Crystal record: Sc2SiAl (Pmma)

This crystal was built from Sc2GaAl (Pmma) by replacing Ga by Si.

Our DFT code relaxed the cell in r2SCAN, with our DFT code's soft PAW datasets, plane waves to 500 eV, Gaussian smearing of 0.1 eV. That geometry also served for the hybrid HSE06 (our DFT code). A copy was also relaxed with PBEsol (our DFT code) and the machine-learned potential SevenNet-0.

Computing times, on virtual CPUs of a shared AMD EPYC server
Method | k-points | One run
r2SCAN (our DFT code) | 9×12×4 | 66 s on 1 CPU
PBEsol (our DFT code) | 9×12×4 | 42 s on 1 CPU
MS2 (GPAW) | 9×12×4 | not given
HSE06 (our DFT code) | 7×10×3 | 39 s on 4 CPUs
SevenNet-0 | n/a | under 1 s on 1 CPU
One run is the wall time to compute the 8-atom cell from scratch, at fixed geometry with those k-points, plus any analysis of its bands, orbitals and charges, which differs between methods.

The cell's proportions changed by 28% as it relaxed. A machine-learned potential finds that this structure, once disturbed, distorts and gains at least 36 meV per atom. HSE06 tends to make a metal's bands too wide and its moments too large, so a GGA is often nearer to measurement. The density of states is a broadened average over interpolated bands, and can be 20% or more from the value at the Fermi level itself.

The crystal is orthorhombic (Pmma). Its primitive cell in POSCAR format:
Sc2SiAl
1.0
4.3279 0 0
0 3.9173 0
0 0 8.6525
Al Sc Si
2 4 2
Direct
0.75 0.5 0.3767
0.25 0.5 0.6233
0.75 0 0.1127
0.25 0 0.8873
0.75 0 0.6309
0.25 0 0.3691
0.75 0.5 0.8613
0.25 0.5 0.1387

Property | Method and value
Formation energy (eV/atom) | r2SCAN gives −0.521, PBEsol gives −0.546, SevenNet-0 gives −0.614
Volume per atom (Å³) | r2SCAN gives 18.34, PBEsol gives 17.85, SevenNet-0 gives 18.51
Bulk modulus (GPa) | PBEsol gives 87
Density of states at E_F (states/eV per atom) | r2SCAN gives 0.71, HSE06 gives 0.60, PBEsol gives 0.77
Shear modulus (GPa) | PBEsol gives 49
Debye temperature from elasticity (K) | PBEsol gives 485
Highest phonon at Γ (cm⁻¹) | PBEsol gives 342, SevenNet-0 gives 266

It has no band gap in r2SCAN, and the states at the Fermi level are mainly Sc d. It has none in HSE06 either.

At 0 K, PBEsol finds no imaginary vibration at the zone centre, though SevenNet-0 finds almost no stiffness against one strain.